Relaxed structures: HoBi2O4Cl

In HoBi2O4Cl, one Ho atom in 4 was replaced by Ca, Sc or Hf. All runs used one cell of 32 atoms, in which the atoms and the lattice relaxed.

Ca substituting for Ho in HoBi2O4Cl (P4/mmm), 1 in 4, spin-polarized, relaxed in PBEsol:
{"group": "I4/mmm", "cell": {"a": 7.671, "c": 17.676}, "sites": [["Bi", "16m", 0.249, 0.249, 0.1403], ["Ca", "2a", 0, 0, 0], ["Cl", "4d", 0, 0.5, 0.25], ["Cl", "4e", 0, 0, 0.2477], ["Ho", "2b", 0, 0, 0.5], ["Ho", "4c", 0, 0.5, 0], ["O", "16n", 0, 0.2477, 0.4245], ["O", "16n", 0, 0.2578, 0.0787]]}

Sc substituting for Ho in HoBi2O4Cl (P4/mmm), 1 in 4, spin-polarized, relaxed in PBEsol:
{"group": "I4/mmm", "cell": {"a": 7.647, "c": 17.598}, "sites": [["Bi", "16m", 0.2474, 0.2474, 0.1401], ["Cl", "4d", 0, 0.5, 0.25], ["Cl", "4e", 0, 0, 0.2499], ["Ho", "2b", 0, 0, 0.5], ["Ho", "4c", 0, 0.5, 0], ["O", "16n", 0, 0.2427, 0.0744], ["O", "16n", 0, 0.2519, 0.4223], ["Sc", "2a", 0, 0, 0]]}

Sc substituting for Ho in HoBi2O4Cl (P4/mmm), 1 in 4, spin-polarized, relaxed in r2SCAN:
{"group": "I4/mmm", "cell": {"a": 7.675, "c": 17.905}, "sites": [["Bi", "16m", 0.2472, 0.2472, 0.1379], ["Cl", "4d", 0, 0.5, 0.25], ["Cl", "4e", 0, 0, 0.2499], ["Ho", "2b", 0, 0, 0.5], ["Ho", "4c", 0, 0.5, 0], ["O", "16n", 0, 0.243, 0.0739], ["O", "16n", 0, 0.2522, 0.4229], ["Sc", "2a", 0, 0, 0]]}

Sc substituting for Ho in HoBi2O4Cl (P4/mmm), 1 in 4, spin-polarized, relaxed in HSE06:
{"group": "I4/mmm", "cell": {"a": 7.658, "c": 17.949}, "sites": [["Bi", "16m", 0.2473, 0.2473, 0.1372], ["Cl", "4d", 0, 0.5, 0.25], ["Cl", "4e", 0, 0, 0.2495], ["Ho", "2b", 0, 0, 0.5], ["Ho", "4c", 0, 0.5, 0], ["O", "16n", 0, 0.243, 0.0739], ["O", "16n", 0, 0.2517, 0.423], ["Sc", "2a", 0, 0, 0]]}

Hf substituting for Ho in HoBi2O4Cl (P4/mmm), 1 in 4, spin-polarized, relaxed in PBEsol:
{"group": "I4/mmm", "cell": {"a": 7.68, "c": 17.481}, "sites": [["Bi", "16m", 0.2489, 0.2489, 0.1412], ["Cl", "4d", 0, 0.5, 0.25], ["Cl", "4e", 0, 0, 0.2518], ["Hf", "2a", 0, 0, 0], ["Ho", "2b", 0, 0, 0.5], ["Ho", "4c", 0, 0.5, 0], ["O", "16n", 0, 0.2378, 0.0738], ["O", "16n", 0, 0.2535, 0.4207]]}
